Relaxed structures: LiOH

In LiOH, one Li atom in 16 was replaced by Mg or Mn. All runs used one cell of 48 atoms, in which the atoms and the lattice relaxed.

Mg substituting for Li in LiOH (P4/nmm), 1 in 16, relaxed in rev-vdW-DF2 (VASP) (doubtful):
{"group": "I-42m", "cell": {"a": 10.181, "c": 8.999}, "sites": [["H", "8i", 0.1305, 0.1305, 0.8036], ["H", "8i", 0.1312, 0.1312, 0.3034], ["H", "16j", 0.1199, 0.3782, 0.2038], ["Li", "2b", 0, 0, 0.5], ["Li", "4c", 0, 0.5, 0], ["Li", "8f", 0, 0.2621, 0], ["Li", "8g", 0, 0.2502, 0.5], ["Li", "8i", 0.2476, 0.2476, 0.5115], ["Mg", "2a", 0, 0, 0], ["O", "8i", 0.1253, 0.1253, 0.9122], ["O", "8i", 0.1268, 0.1268, 0.4116], ["O", "16j", 0.123, 0.376, 0.5955]]}

Mn substituting for Li in LiOH (P4/nmm), 1 in 16, spin-polarized, relaxed in rev-vdW-DF2 (VASP):
48
Lattice="7.0546 4.3611 -0.0025 0.0005 4.3643 -7.1213 -7.054 4.36 -0.0022" pbc="T T T"
Mn -0.003 5.225 -7.117
H -1.708 6.928 -7.119
H 1.701 6.928 -7.12
O -5.427 7.909 -7.12
O -1.816 7.91 -7.12
O 1.809 7.911 -7.121
O 5.418 7.908 -7.12
Li -3.599 8.696 -7.12
Li -0.004 8.747 -7.12
Li 3.592 8.697 -7.12
H -1.383 11.322 -7.122
H 1.374 11.324 -7.123
H 3.418 6.147 -5.451
H -3.426 6.147 -5.45
Li -1.795 8.73 -5.363
Li 1.788 8.731 -5.363
Li -5.293 8.657 -5.305
Li 5.287 8.658 -5.306
O -3.561 9.546 -5.313
O 3.554 9.547 -5.314
O -0.004 9.56 -5.33
O -0.004 5.293 -5.152
H -0.004 10.528 -5.222
H -0.004 6.22 -4.843
Li -3.531 4.379 -3.558
Li 3.523 4.38 -3.558
H -1.933 6.851 -3.584
H 1.926 6.852 -3.583
O -1.767 7.811 -3.589
O 1.76 7.811 -3.589
Li -0.004 8.591 -3.642
O -1.767 3.45 -3.531
O 1.76 3.451 -3.531
Li -0.004 4.231 -3.476
H -5.129 6.851 -3.538
H 5.122 6.852 -3.54
H -0.007 1.857 -2.27
O -0.004 9.651 -1.966
H -0.005 6.166 -1.895
Li -1.795 4.367 -1.756
Li 1.788 4.369 -1.756
O -3.562 5.184 -1.804
O -0.004 5.198 -1.787
O 3.554 5.184 -1.804
Li -1.768 8.654 -1.815
Li 1.761 8.656 -1.816
H -3.637 6.144 -1.663
H 3.631 6.145 -1.664
